Relaxed structures: ZrSnS4

One point defect at a time was put into ZrSnS4: S vacancy (next to 2 Sn and 1 Zr); Sn interstitial; O interstitial. The perfect cell has 36 atoms. Its lattice was held, and the atoms relaxed.

ZrSnS4 (C2/m), relaxed in r2SCAN+D3(BJ)-ATM:
{"group": "C2/m", "cell": {"a": 13.584, "b": 3.664, "c": 12.769, "beta": 118.71}, "sites": [["S", "4i", 0.124, 0, 0.2266], ["S", "4i", 0.1285, 0.5, 0.982], ["S", "4i", 0.1292, 0, 0.729], ["S", "4i", 0.1311, 0.5, 0.4859], ["Sn", "4i", 0.2473, 0.5, 0.8741], ["Zr", "4i", 0.2401, 0.5, 0.372]]}

A neutral S vacancy (next to 2 Sn and 1 Zr) in ZrSnS4 (C2/m), 36-atom cell, relaxed in r2SCAN+D3(BJ):
35
Lattice="6.7515 -5.4906 -0.1733 6.7515 5.4906 -0.1733 0.8774 -5.4906 11.152" pbc="T T T"
S 4.899 -3.66 0.146
S 4.868 0.012 0.18
S 4.868 3.649 0.18
Sn 9.292 -1.639 0.969
Sn 2.54 -0.192 1.143
Sn 9.396 1.83 1.191
S 7.251 -5.431 2.393
S 7.251 -1.89 2.393
S 7.166 1.83 2.431
S 10.206 -0.052 2.733
S 3.455 -1.779 2.906
Zr 7.94 0.003 4.093
Zr 7.645 -3.66 4.164
Zr 1.189 -1.833 4.267
S 12.409 -1.813 4.996
S 5.532 -3.66 5.246
S 5.658 -0.018 5.17
S 8.744 -5.426 5.586
S 8.744 -1.895 5.586
S 2.067 -3.66 5.765
Zr 13.257 -3.66 6.589
Zr 6.495 -5.535 6.857
Zr 6.495 -1.786 6.857
S 10.989 -3.66 7.797
S 4.211 -5.489 8.035
S 4.211 -1.832 8.035
S 7.295 -7.341 8.416
S 7.271 -3.66 8.424
S 7.295 0.02 8.416
Sn 11.762 -5.461 9.446
Sn 5.01 -7.351 9.62
Sn 5.017 -3.66 9.65
S 9.386 -5.393 10.616
S 9.386 -1.928 10.616
S 9.467 -9.151 10.759

A neutral S vacancy (next to 2 Sn and 1 Zr) in ZrSnS4 (C2/m), 36-atom cell, relaxed in rVV10:
35
Lattice="6.7262 -5.5679 -0.262 6.7262 5.5679 -0.262 0.7303 -5.5679 11.2536" pbc="T T T"
S 4.93 -3.712 0.133
S 4.888 0.023 0.169
S 4.888 3.689 0.169
Sn 9.226 -1.677 0.869
Sn 2.5 -0.179 1.131
Sn 9.344 1.856 1.091
S 7.133 -5.508 2.326
S 7.133 -1.915 2.326
S 7.053 1.856 2.371
S 10.14 -0.062 2.682
S 3.414 -1.794 2.944
Zr 7.828 0.007 4.03
Zr 7.539 -3.712 4.101
Zr 1.102 -1.863 4.292
S 12.274 -1.836 4.875
S 5.548 -0.02 5.137
S 5.425 -3.712 5.208
S 8.661 -5.502 5.528
S 8.661 -1.922 5.528
S 1.999 -3.712 5.802
Zr 13.121 -3.712 6.499
Zr 6.412 -5.616 6.855
Zr 6.412 -1.808 6.855
S 10.834 -3.712 7.675
S 4.09 -5.559 7.994
S 4.09 -1.865 7.994
S 7.234 -7.448 8.384
S 7.2 -3.712 8.4
S 7.234 0.024 8.384
Sn 11.601 -5.542 9.396
Sn 4.875 -7.45 9.658
Sn 4.881 -3.712 9.683
S 9.152 -5.475 10.6
S 9.152 -1.949 10.6
S 9.221 -9.28 10.717

A neutral S vacancy (next to 2 Sn and 1 Zr) in ZrSnS4 (C2/m), 36-atom cell, relaxed in r2SCAN+D3(BJ)-ATM:
35
Lattice="6.7901 -5.4954 -0.1549 6.7901 5.4954 -0.1549 0.9136 -5.4954 11.1813" pbc="T T T"
S 4.917 -3.664 0.156
S 4.884 0.012 0.188
S 4.884 3.652 0.188
Sn 9.346 -1.639 0.995
Sn 2.556 -0.193 1.15
Sn 9.452 1.832 1.22
S 7.308 -5.436 2.424
S 7.308 -1.891 2.424
S 7.224 1.832 2.463
S 10.264 -0.053 2.76
S 3.474 -1.779 2.915
Zr 8 0.002 4.127
Zr 7.698 -3.664 4.197
Zr 1.21 -1.834 4.282
S 12.508 -1.814 5.049
S 5.718 -0.018 5.204
S 5.587 -3.664 5.281
S 8.801 -5.429 5.618
S 8.801 -1.899 5.618
S 2.089 -3.664 5.779
Zr 13.355 -3.664 6.642
Zr 6.552 -5.54 6.894
Zr 6.552 -1.787 6.894
S 11.086 -3.664 7.849
S 4.266 -5.494 8.07
S 4.266 -1.833 8.07
S 7.352 -7.347 8.452
S 7.328 -3.664 8.461
S 7.352 0.02 8.452
Sn 11.855 -5.465 9.501
Sn 5.065 -7.358 9.656
Sn 5.072 -3.664 9.686
S 9.478 -5.396 10.671
S 9.478 -1.931 10.671
S 9.558 -9.159 10.815

A neutral Sn interstitial in ZrSnS4 (C2/m), 36-atom cell, relaxed in r2SCAN+D3(BJ):
37
Lattice="6.7515 -5.4906 -0.1733 6.7515 5.4906 -0.1733 0.8774 -5.4906 11.152" pbc="T T T"
S 4.949 0 0.147
S 5.05 -3.551 0.225
S 5.05 3.551 0.225
Sn 9.503 -1.87 1.263
Sn 9.503 1.87 1.263
Sn 2.632 0 1.366
S 7.086 -5.491 2.333
S 7.159 -1.773 2.352
S 7.159 1.773 2.352
S 10.167 -3.72 2.846
S 10.24 0 2.838
S 3.416 -1.771 3.02
Zr 7.78 -3.621 3.936
Zr 7.937 0 4.041
Zr 1.028 -1.87 4.11
S 12.254 -1.917 4.899
S 5.503 -3.573 5.073
S 5.599 0 5.138
S 8.521 -5.491 5.542
S 8.752 -1.885 5.561
S 2.001 -3.606 5.735
Zr 13.248 -3.707 6.51
Zr 6.048 -5.491 6.554
Zr 6.497 -1.783 6.683
S 11.093 -3.654 7.93
S 4.075 -5.491 8.104
S 4.341 -1.836 8.103
Sn 9.113 -5.491 8.155
S 7.119 -7.26 8.281
S 7.119 -3.721 8.281
S 7.377 0 8.306
Sn 4.974 -7.293 9.742
Sn 12.129 -5.491 9.678
Sn 4.974 -3.688 9.742
S 9.484 -9.113 10.74
S 9.484 -1.868 10.74
S 9.633 -5.491 10.791

A neutral Sn interstitial in ZrSnS4 (C2/m), 36-atom cell, relaxed in rVV10:
37
Lattice="6.7262 -5.5679 -0.262 6.7262 5.5679 -0.262 0.7303 -5.5679 11.2536" pbc="T T T"
S 8.554 0 -0.333
S 4.928 0 0.066
S 5.059 -3.488 0.251
S 5.059 3.488 0.251
Sn 9.458 -1.898 1.164
Sn 9.458 1.898 1.164
Sn 2.575 0 1.319
S 6.981 -5.568 2.247
S 7.021 -1.806 2.314
S 7.021 1.806 2.314
S 10.099 -3.792 2.767
S 10.19 0 2.791
S 3.373 -1.776 3.029
Zr 7.678 -3.67 3.877
Zr 7.833 0 3.941
Zr 0.952 -1.898 4.139
S 12.144 -1.91 4.766
S 5.418 -3.658 5.028
S 5.503 0 5.116
S 8.433 -5.568 5.496
S 8.663 -1.909 5.48
S 1.937 -3.659 5.742
Zr 13.136 -3.763 6.44
Zr 5.952 -5.568 6.561
Zr 6.409 -1.805 6.702
S 10.918 -3.592 7.698
S 4.192 -1.975 7.96
S 3.934 -5.568 8.084
Sn 9.107 -5.568 8.2
S 7.367 0 8.213
S 7.025 -7.373 8.289
S 7.025 -3.763 8.289
Sn 12.092 -5.568 9.69
Sn 4.805 -7.416 9.754
Sn 4.805 -3.72 9.754
S 9.232 -9.223 10.694
S 9.232 -1.912 10.694

A neutral Sn interstitial in ZrSnS4 (C2/m), 36-atom cell, relaxed in r2SCAN+D3(BJ)-ATM:
37
Lattice="6.7901 -5.4954 -0.1549 6.7901 5.4954 -0.1549 0.9136 -5.4954 11.1813" pbc="T T T"
S 5.069 -3.559 0.231
S 4.973 0 0.158
S 5.07 3.559 0.231
Sn 9.561 -1.871 1.289
Sn 9.561 1.871 1.289
Sn 2.655 0 1.379
S 7.145 -5.495 2.364
S 7.214 -1.777 2.381
S 7.214 1.777 2.381
S 10.224 -3.72 2.88
S 10.296 0 2.868
S 3.434 -1.775 3.034
Zr 7.837 -3.625 3.968
Zr 1.046 -1.87 4.123
Zr 7.99 0 4.067
S 12.347 -1.92 4.956
S 5.557 -3.576 5.11
S 5.657 0 5.176
S 8.578 -5.495 5.578
S 8.806 -1.884 5.595
S 2.016 -3.612 5.75
Zr 6.112 -5.495 6.588
Zr 13.342 -3.708 6.564
Zr 6.552 -1.787 6.718
S 11.182 -3.655 7.984
S 4.135 -5.495 8.14
S 4.392 -1.841 8.139
Sn 9.188 -5.495 8.199
S 7.18 -7.266 8.318
S 7.18 -3.725 8.318
S 7.43 0 8.344
Sn 12.214 -5.495 9.727
Sn 5.035 -7.299 9.778
Sn 5.035 -3.692 9.778
S 9.582 -9.123 10.797
S 9.723 -5.495 10.845
S 9.582 -1.867 10.797

A neutral O interstitial in ZrSnS4 (C2/m), 36-atom cell, relaxed in r2SCAN+D3(BJ):
37
Lattice="6.7515 -5.4906 -0.1733 6.7515 5.4906 -0.1733 0.8774 -5.4906 11.152" pbc="T T T"
S 4.998 -3.699 0.073
S 4.998 3.699 0.073
S 5.002 0 0.157
Sn 9.511 -1.809 1.183
Sn 9.511 1.809 1.183
Sn 2.763 0 1.38
S 7.229 -5.491 2.368
S 7.229 -1.808 2.369
S 7.229 1.808 2.369
S 10.342 -3.632 2.763
S 10.32 0 2.784
S 3.59 -1.858 2.936
Zr 8.027 -3.64 3.958
Zr 7.986 0 3.998
Zr 1.276 -1.85 4.132
S 12.531 -1.915 4.883
S 5.78 -3.576 5.057
S 5.715 0 5.174
S 8.85 -5.491 5.519
S 8.787 -1.821 5.621
S 2.035 -3.669 5.794
Zr 6.554 -5.491 6.627
Zr 13.255 -3.649 6.592
Zr 6.504 -1.842 6.765
O 4.568 -5.491 6.993
S 10.948 -3.628 7.86
S 4.197 -1.862 8.033
S 7.182 -7.238 8.371
S 3.808 -5.491 8.383
S 7.182 -3.744 8.371
S 7.244 0 8.397
Sn 11.724 -5.491 9.41
Sn 5.018 -7.353 9.739
Sn 5.018 -3.628 9.739
S 9.526 -5.491 10.729
S 9.518 -9.136 10.783
S 9.518 -1.846 10.783

A neutral O interstitial in ZrSnS4 (C2/m), 36-atom cell, relaxed in rVV10:
37
Lattice="6.7262 -5.5679 -0.262 6.7262 5.5679 -0.262 0.7303 -5.5679 11.2536" pbc="T T T"
S 5.023 -3.759 0.038
S 5.023 3.759 0.038
S 5.03 0 0.129
Sn 9.455 -1.835 1.081
Sn 9.455 1.835 1.081
Sn 2.729 0 1.364
S 7.105 -5.568 2.292
S 7.109 -1.834 2.295
S 7.109 1.834 2.295
S 10.263 -3.684 2.707
S 10.245 0 2.731
S 3.537 -1.884 2.969
Zr 7.894 -3.694 3.891
Zr 7.859 0 3.927
Zr 1.168 -1.874 4.153
S 12.385 -1.941 4.778
S 5.659 -3.627 5.04
S 5.597 0 5.156
S 8.771 -5.568 5.452
S 8.703 -1.848 5.557
S 1.977 -3.72 5.819
Zr 13.157 -3.699 6.484
Zr 6.493 -5.568 6.624
Zr 6.431 -1.869 6.746
O 4.484 -5.568 6.999
S 10.799 -3.673 7.748
S 4.073 -1.895 8.01
S 7.112 -7.343 8.367
S 3.66 -5.568 8.374
S 7.112 -3.792 8.367
S 7.152 0 8.393
Sn 11.545 -5.568 9.337
Sn 4.891 -7.462 9.778
Sn 4.891 -3.674 9.778
S 9.301 -9.263 10.74
S 9.299 -5.568 10.69
S 9.301 -1.873 10.74

A neutral O interstitial in ZrSnS4 (C2/m), 36-atom cell, relaxed in r2SCAN+D3(BJ)-ATM:
37
Lattice="6.7901 -5.4954 -0.1549 6.7901 5.4954 -0.1549 0.9136 -5.4954 11.1813" pbc="T T T"
S 5.019 -3.701 0.081
S 5.019 3.701 0.081
S 5.022 0 0.165
Sn 9.572 -1.811 1.213
Sn 9.572 1.811 1.213
Sn 2.785 0 1.392
S 7.29 -5.495 2.398
S 7.289 -1.809 2.4
S 7.289 1.809 2.4
S 10.402 -3.635 2.794
S 10.379 0 2.815
S 3.612 -1.86 2.949
Zr 8.086 -3.644 3.99
Zr 8.044 0 4.029
Zr 1.295 -1.852 4.145
S 12.626 -1.917 4.933
S 5.835 -3.579 5.088
S 5.771 0 5.206
S 8.905 -5.495 5.553
S 8.843 -1.823 5.654
S 2.053 -3.673 5.809
Zr 13.349 -3.652 6.644
Zr 6.605 -5.495 6.658
Zr 6.559 -1.844 6.799
O 4.619 -5.495 7.03
S 11.042 -3.634 7.915
S 4.252 -1.862 8.07
S 7.234 -7.242 8.404
S 3.858 -5.495 8.419
S 7.234 -3.749 8.404
S 7.303 0 8.429
Sn 11.821 -5.495 9.466
Sn 5.07 -7.359 9.775
Sn 5.07 -3.632 9.775
S 9.612 -9.143 10.844
S 9.623 -5.495 10.788
S 9.612 -1.847 10.844
